Relaxed structures: B6P5N

One point defect at a time was put into B6P5N: B vacancy (site 2 of 4); P vacancy (site 3 of 3). The perfect cell has 36 atoms. Its lattice was held, and the atoms relaxed.

A neutral B vacancy (site 2 of 4) in B6P5N (Cm), 36-atom cell, relaxed in r2SCAN (VASP) (doubtful: the result may have an error that comes from the set-up or the analysis):
35
Lattice="-2.1892 0.0041 6.5965 -2.1892 6.5965 0.0041 -8.7658 -0.003 -0.003" pbc="T T T"
B -8.752 0.032 0.004
B -2.049 2.341 0.116
B -8.88 4.225 0.116
B -4.397 4.51 0.097
P -7.625 1.152 1.03
P -3.302 1.151 1.056
N -9.827 3.291 1.072
P -5.476 3.321 1.123
P -7.674 5.514 1.109
P -3.19 5.561 1.194
B -8.864 2.341 1.99
B -10.795 4.278 2.062
B -6.591 0.033 2.196
B -4.391 2.191 2.216
B -6.469 4.529 2.392
P -9.785 1.088 3.185
P -3.293 3.347 3.231
P -5.461 1.042 3.342
P -7.698 3.259 3.324
P -9.826 5.488 3.304
N -5.677 5.31 3.477
B -4.559 4.564 4.229
B -2.217 2.162 4.302
B -6.458 6.393 4.273
B -8.771 4.382 4.43
B -8.623 0.131 4.498
B -6.683 2.041 4.559
N -7.66 1.109 5.484
P -3.279 1.085 5.465
P -9.858 3.215 5.487
P -12.062 5.503 5.482
P -7.702 5.54 5.506
P -5.478 3.344 5.559
B -6.702 0.172 6.442
B -8.604 2.083 6.442

A neutral B vacancy (site 2 of 4) in B6P5N (Cm), 36-atom cell, relaxed in PBEsol (Quantum ESPRESSO) (doubtful: the result may have an error that comes from the set-up or the analysis):
35
Lattice="-2.1806 0.0034 6.5759 -2.1806 6.5759 0.0034 -8.729 -0.0022 -0.0022" pbc="T T T"
B -8.719 0.034 0.007
B -2.034 2.342 0.125
B -8.849 4.205 0.12
B -4.377 4.507 0.104
P -7.592 1.157 1.026
P -3.271 1.128 1.062
N -9.791 3.284 1.069
P -5.457 3.307 1.116
P -7.642 5.496 1.1
P -3.187 5.563 1.216
B -8.835 2.341 1.976
B -10.742 4.258 2.045
B -6.567 0.035 2.189
B -4.372 2.179 2.208
B -6.441 4.519 2.384
P -9.748 1.065 3.159
P -3.278 3.34 3.218
P -5.438 1.04 3.338
P -7.666 3.243 3.312
P -9.791 5.47 3.295
N -5.655 5.292 3.465
B -4.539 4.554 4.21
B -2.207 2.148 4.279
B -6.425 6.37 4.254
B -8.734 4.367 4.417
B -8.581 0.141 4.494
B -6.659 2.03 4.553
P -3.273 1.084 5.448
N -7.629 1.105 5.466
P -9.82 3.198 5.47
P -5.455 3.337 5.546
P -12.011 5.484 5.466
P -7.672 5.527 5.491
B -6.682 0.181 6.416
B -8.557 2.07 6.411

A neutral P vacancy (site 3 of 3) in B6P5N (Cm), 36-atom cell, spin-polarized, relaxed in r2SCAN (VASP):
35
Lattice="-2.1892 0.0041 6.5965 -2.1892 6.5965 0.0041 -8.7658 -0.003 -0.003" pbc="T T T"
B -0.057 0.023 0.018
B -2.033 2.446 0.249
B -8.89 4.264 0.161
P -7.718 1.15 1.026
P -3.232 1.113 1.092
N -9.846 3.344 1.146
P -5.469 3.275 1.077
P -7.668 5.533 1.085
P -3.307 5.476 1.113
B -8.89 2.359 2.066
B -10.827 4.297 2.099
B -6.6 0.036 2.184
B -4.388 2.191 2.202
B -6.457 4.494 2.296
B -4.499 6.421 2.341
P -5.425 1.038 3.33
P -9.914 1.098 3.344
P -7.668 3.283 3.335
P -3.307 3.31 3.279
P -9.847 5.512 3.314
N -5.464 5.451 3.253
B -6.451 6.322 4.124
B -4.499 4.538 4.223
B -2.246 2.22 4.422
B -8.789 4.385 4.435
B -8.634 0.14 4.535
B -6.645 2.017 4.558
P -7.614 5.531 5.437
N -7.641 1.097 5.492
P -9.908 3.228 5.549
P -5.421 3.294 5.512
P -12.104 5.545 5.497
B -6.645 0.163 6.412
B -8.636 2.064 6.459
B -6.577 4.404 6.59

A neutral P vacancy (site 3 of 3) in B6P5N (Cm), 36-atom cell, spin-polarized, relaxed in PBEsol (Quantum ESPRESSO):
35
Lattice="-2.1806 0.0034 6.5759 -2.1806 6.5759 0.0034 -8.729 -0.0022 -0.0022" pbc="T T T"
B -0.09 0.048 0
B -2.013 2.44 0.249
B -8.857 4.249 0.166
P -7.691 1.149 1.02
P -3.209 1.101 1.085
N -9.797 3.328 1.138
P -5.452 3.262 1.071
P -7.632 5.517 1.08
P -3.287 5.459 1.112
B -8.857 2.357 2.058
B -10.774 4.274 2.083
B -6.576 0.039 2.175
B -4.366 2.186 2.191
B -6.424 4.489 2.298
B -4.48 6.392 2.342
N -5.435 5.438 3.247
P -5.399 1.037 3.323
P -9.876 1.099 3.339
P -7.632 3.271 3.326
P -3.287 3.303 3.268
P -9.811 5.495 3.304
B -6.421 6.295 4.105
B -4.48 4.533 4.201
B -2.27 2.194 4.433
B -8.756 4.369 4.424
B -8.593 0.149 4.531
B -6.622 2.004 4.55
P -7.58 5.517 5.422
N -7.607 1.093 5.475
P -9.872 3.214 5.534
P -5.39 3.279 5.486
P -12.057 5.533 5.484
B -6.622 0.169 6.386
B -8.593 2.047 6.428
B -6.547 4.385 6.571
